Orthorhombic Lu2Ir5B4 from first principles

This crystal was built from La2Rh5B4 (Fmmm) by replacing La by Lu, then replacing Rh by Ir.

We optimised the atoms and lattice with plane-wave r2SCAN in our DFT code, keeping the symmetry. For comparison we relaxed it with the hybrid HSE06 (our DFT code), PBEsol (our DFT code) and the hybrid HSEsol+SOC (our DFT code).

Computing times, on virtual CPUs of a shared AMD EPYC server
Method | k-points | One run
r2SCAN (our DFT code) | 7×7×7 | 79 s on 1 CPU
r2SCAN (VASP) | 7×7×7 | not given
PBEsol (our DFT code) | 7×7×7 | 60 s on 1 CPU
r2SCAN+SOC (our DFT code) | 7×7×7 | 71 s on 4 CPUs
HSE06 (our DFT code) | 7×7×7 | 67 s on 8 CPUs
HSEsol+SOC (our DFT code) | 7×7×7 | 4.8 min on 16 CPUs
One run is the wall time to compute the 11-atom cell from scratch, at fixed geometry with those k-points, plus any analysis of its bands, orbitals and charges, which differs between methods.

HSE06 tends to make a metal's bands too wide and its moments too large, so a GGA is often nearer to measurement. HSEsol+SOC tends to make a metal's bands too wide and its moments too large, so a GGA is often nearer to measurement. HSEsol is HSE06's screened hybrid on PBEsol in place of PBE. The density of states is a broadened average over interpolated bands, and can be 20% or more from the value at the Fermi level itself.

The crystal is orthorhombic (Fmmm). Its primitive cell in extended XYZ format, in Å:
11
Lattice="0 4.7924 5.6812 2.7241 0 5.6812 2.7241 4.7924 0" pbc="T T T"
B 2.724 1.47 7.208
B 2.724 8.115 4.154
B 2.724 8.115 7.208
B 2.724 1.47 4.154
Ir 0 0 0
Ir 1.362 2.396 0
Ir 1.362 2.396 5.681
Ir 1.362 2.396 2.841
Ir 4.086 7.189 8.522
Lu 2.724 4.792 4.112
Lu 2.724 4.792 7.25

At 0 K, the machine-learned potential PET-OMat-S finds a vibration that is very soft or unstable.

Property | Method and value
Formation energy (eV/atom) | r2SCAN gives −0.788, HSE06 gives −0.870, PBEsol gives −0.708
Volume per atom (Å³) | r2SCAN gives 13.48, HSE06 gives 13.42, PBEsol gives 13.30, HSEsol+SOC gives 13.15
Bulk modulus (GPa) | PBEsol gives 236
Density of states within 0.4 eV of E_F (states/eV per atom) | r2SCAN gives 0.25, HSE06 gives 0.21, PBEsol gives 0.26, HSEsol+SOC gives 0.20
Shear modulus (GPa) | PBEsol gives 118
Debye temperature from elasticity (K) | PBEsol gives 388
Highest phonon at Γ (cm⁻¹) | PBEsol gives 843

It has no band gap in r2SCAN, and the states at the Fermi level are mainly Lu d and Ir d. It has none in HSE06 or HSEsol+SOC either.